Computed properties of IrPt3Cu2Al3 (Pmm2)

The starting structure is that of Al2Cu (P4/mmm), with 1/3 of the Cu replaced by Ir and 1/2 of the Al replaced by Pt in one ordered arrangement.

Method
VASP relaxed the cell in r2SCAN, with PBE PAW potentials (Al, Cu, Ir, Pt), a 500 eV cutoff, Gaussian smearing of 0.1 eV. That geometry also served for the hybrid HSE06 (VASP). A copy was also relaxed with PBEsol (VASP).

Computing times, on virtual CPUs of a shared Intel Xeon server
Method | k-points | One run
r2SCAN (VASP) | 8×8×4 | 2.8 min on 8 CPUs
PBEsol (VASP) | 8×8×4 | 3 min on 2 CPUs
TM (VASP) | 8×8×4 | 4.7 min on 6 CPUs
SCAN (VASP) | 8×8×4 | 7.1 min on 6 CPUs
HSE06 (VASP) | 8×8×4 | 45 min on 16 CPUs
One run is the wall time to compute the 9-atom cell from scratch, at fixed geometry with those k-points, plus any analysis of its bands, orbitals and charges, which differs between methods. HSE06 (VASP) takes its exact exchange from every second k-point along each axis.

A machine-learned potential finds that this structure, once disturbed, distorts and gains at least 261 meV per atom. HSE06 tends to make a metal's bands too wide and its moments too large, so a GGA is often nearer to measurement. The density of states is a broadened average over interpolated bands, and can be 20% or more from the value at the Fermi level itself.

Structure
data_IrPt3Cu2Al3
_symmetry_space_group_name_H-M 'Pmm2'
_symmetry_Int_Tables_number 25
_cell_length_a 4.173
_cell_length_b 4.291
_cell_length_c 8.175
_cell_angle_alpha 90
_cell_angle_beta 90
_cell_angle_gamma 90
loop_
_atom_site_label
_atom_site_fract_x
_atom_site_fract_y
_atom_site_fract_z
Al1 0.5 0 0.487
Al2 0 0.5 0.4954
Al3 0.5 0 0.8417
Cu1 0 0 0.0009
Cu2 0 0 0.3377
Ir1 0 0 0.6517
Pt1 0.5 0 0.1682
Pt2 0 0.5 0.179
Pt3 0 0.5 0.8383

Stability
At 0 K, the machine-learned potential MACE-MPA-0 finds it unstable, with imaginary vibration at the zone centre (down to 140i cm⁻¹).

Properties
Property | r2SCAN | HSE06 | PBEsol
Formation energy (eV/atom) | −0.260 | n/a | −0.184
Volume per atom (Å³) | 16.26 | n/a | 16.06
Density of states at E_F (states/eV per atom) | 0.42 | 0.28 | 0.44

It has no band gap in r2SCAN. It has none in HSE06 either.